Relaxed structures: FeCoNi2

Shear strain was applied to FeCoNi2 between [001] and [100]. The strain is the decrease of the right angle between them, in hundredths of a radian. Only the atoms relaxed in the strained cells.

FeCoNi2 (Pmm2), spin-polarized, relaxed in PBEsol (VASP):
{"group": "Pmm2", "cell": {"a": 3.478, "b": 3.491, "c": 6.959}, "sites": [["Co", "1c", 0.5, 0, 0.7512], ["Co", "1d", 0.5, 0.5, 0.9988], ["Fe", "1a", 0, 0, 0.5024], ["Fe", "1a", 0, 0, 0.9983], ["Ni", "1b", 0, 0.5, 0.2503], ["Ni", "1b", 0, 0.5, 0.7479], ["Ni", "1c", 0.5, 0, 0.25], ["Ni", "1d", 0.5, 0.5, 0.5011]]}

FeCoNi2 (Pmm2), +0.75% shear strain between [001] and [100], spin-polarized, relaxed in PBEsol (VASP):
{"group": "Pm", "cell": {"a": 3.478, "b": 3.491, "c": 6.959, "beta": 90.43}, "sites": [["Co", "1a", 0.5001, 0, 0.7512], ["Co", "1b", 0.5002, 0.5, 0.9988], ["Fe", "1a", 0.0002, 0, 0.9983], ["Fe", "1a", 0.9998, 0, 0.5024], ["Ni", "1a", 0.5, 0, 0.25], ["Ni", "1b", 0.0001, 0.5, 0.7479], ["Ni", "1b", 0.4997, 0.5, 0.5011], ["Ni", "1b", 0, 0.5, 0.2503]]}

FeCoNi2 (Pmm2), +1.5% shear strain between [001] and [100], spin-polarized, relaxed in PBEsol (VASP):
{"group": "Pm", "cell": {"a": 3.478, "b": 3.491, "c": 6.959, "beta": 90.86}, "sites": [["Co", "1a", 0.5002, 0, 0.7512], ["Co", "1b", 0.5005, 0.5, 0.9988], ["Fe", "1a", 0.0003, 0, 0.9983], ["Fe", "1a", 0.9996, 0, 0.5024], ["Ni", "1a", 0.4999, 0, 0.25], ["Ni", "1b", 0.0002, 0.5, 0.7479], ["Ni", "1b", 0.4993, 0.5, 0.5011], ["Ni", "1b", 0, 0.5, 0.2503]]}

FeCoNi2 (Pmm2), +2.25% shear strain between [001] and [100], spin-polarized, relaxed in PBEsol (VASP):
{"group": "Pm", "cell": {"a": 3.478, "b": 3.491, "c": 6.959, "beta": 91.29}, "sites": [["Co", "1a", 0.5003, 0, 0.7512], ["Co", "1b", 0.5008, 0.5, 0.9988], ["Fe", "1a", 0.0006, 0, 0.9983], ["Fe", "1a", 0.9992, 0, 0.5024], ["Ni", "1a", 0.4999, 0, 0.25], ["Ni", "1b", 0.0003, 0.5, 0.7479], ["Ni", "1b", 0.4989, 0.5, 0.5011], ["Ni", "1b", 0.9999, 0.5, 0.2503]]}
